Computed properties of BaRu2Cd (R-3m)

BaRu2Cd was built from BaRh2Zn (R-3m) by replacing Zn by Cd, then replacing Rh by Ru.

How was it computed?
The geometry is from r2SCAN (our DFT code, 500 eV cutoff) under symmetry constraints. Values from the hybrid HSE06 (our DFT code), PBEsol (our DFT code) and the machine-learned potential PET-OMat-S follow a separate relaxation.

Computing times, on virtual CPUs of a shared AMD EPYC server
Method | k-points | One run
r2SCAN (our DFT code) | 9×9×9 | 44 s on 1 CPU
PBEsol (our DFT code) | 9×9×9 | 38 s on 1 CPU
rMS-RPBEl (VASP) | 9×9×9 | not given
r2SCAN (our DFT code, second run) | 9×9×9 | 40 s on 1 CPU
HSE06 (our DFT code) | 9×9×9 | 46 s on 8 CPUs
PET-OMat-S | n/a | under 1 s on 1 CPU
One run is the wall time to compute the 4-atom cell from scratch, at fixed geometry with those k-points, plus any analysis of its bands, orbitals and charges, which differs between methods.

Where are the atoms?
data_BaRu2Cd
_symmetry_space_group_name_H-M 'R-3m'
_symmetry_Int_Tables_number 166
_cell_length_a 4.583
_cell_length_b 4.583
_cell_length_c 17.254
_cell_angle_alpha 90
_cell_angle_beta 90
_cell_angle_gamma 120
loop_
_atom_site_label
_atom_site_fract_x
_atom_site_fract_y
_atom_site_fract_z
Cd1 0 0 0.5
Ru1 0 0 0.1748
Ba1 0 0 0

What is known of its stability?
At 0 K, r2SCAN finds no imaginary vibration at the zone centre, though HSE06 finds it unstable against strain. In r2SCAN it is unstable against its elements.

What does the calculation predict?
Property | r2SCAN | HSE06 | PBEsol | PET-OMat-S
Formation energy (eV/atom) | 0.274 | 0.323 | 0.371 | 0.333
Volume per atom (Å³) | 26.15 | 25.98 | 25.34 | 27.02
Bulk modulus (GPa) | n/a | n/a | 78 | 64
Shear modulus (GPa) | n/a | n/a | 26 | 15
Debye temperature from elasticity (K) | n/a | n/a | 212 | 162
Highest TO phonon at Γ (cm⁻¹) | 246 | 251 | 251 | 235

It has no band gap in r2SCAN. It has none in HSE06 either.